Relaxed structures: Ba3ZrTi2O9

In Ba3ZrTi2O9 at 3 GPa, every Ti atom was replaced by Sn or Hf. Each began in the structure of Ba3ZrTi2O9, and the atoms and the lattice relaxed at 3 GPa within its symmetry.

Ba3ZrSn2O9 (P4/mmm), at 3 GPa, relaxed in r2SCAN (VASP):
{"group": "P4/mmm", "cell": {"a": 4.142, "c": 12.362}, "sites": [["Ba", "1a", 0, 0, 0], ["Ba", "2g", 0, 0, 0.3305], ["O", "1c", 0.5, 0.5, 0], ["O", "2e", 0, 0.5, 0.5], ["O", "2h", 0.5, 0.5, 0.3307], ["O", "4i", 0, 0.5, 0.1659], ["Sn", "2h", 0.5, 0.5, 0.1655], ["Zr", "1d", 0.5, 0.5, 0.5]]}

Ba3ZrSn2O9 (P4/mmm), at 3 GPa, relaxed in PBEsol (VASP):
{"group": "P4/mmm", "cell": {"a": 4.127, "c": 12.308}, "sites": [["Ba", "1a", 0, 0, 0], ["Ba", "2g", 0, 0, 0.331], ["O", "1c", 0.5, 0.5, 0], ["O", "2e", 0, 0.5, 0.5], ["O", "2h", 0.5, 0.5, 0.3314], ["O", "4i", 0, 0.5, 0.1663], ["Sn", "2h", 0.5, 0.5, 0.1658], ["Zr", "1d", 0.5, 0.5, 0.5]]}

Ba3ZrHf2O9 (P4/mmm), at 3 GPa, relaxed in r2SCAN (VASP):
{"group": "P4/mmm", "cell": {"a": 4.154, "c": 12.465}, "sites": [["Ba", "1a", 0, 0, 0], ["Ba", "2g", 0, 0, 0.3321], ["Hf", "2h", 0.5, 0.5, 0.1659], ["O", "1c", 0.5, 0.5, 0], ["O", "2e", 0, 0.5, 0.5], ["O", "2h", 0.5, 0.5, 0.3315], ["O", "4i", 0, 0.5, 0.166], ["Zr", "1d", 0.5, 0.5, 0.5]]}

Ba3ZrHf2O9 (P4/mmm), at 3 GPa, relaxed in PBEsol (VASP):
{"group": "P4/mmm", "cell": {"a": 4.135, "c": 12.406}, "sites": [["Ba", "1a", 0, 0, 0], ["Ba", "2g", 0, 0, 0.3323], ["Hf", "2h", 0.5, 0.5, 0.166], ["O", "1c", 0.5, 0.5, 0], ["O", "2e", 0, 0.5, 0.5], ["O", "2h", 0.5, 0.5, 0.3318], ["O", "4i", 0, 0.5, 0.1661], ["Zr", "1d", 0.5, 0.5, 0.5]]}
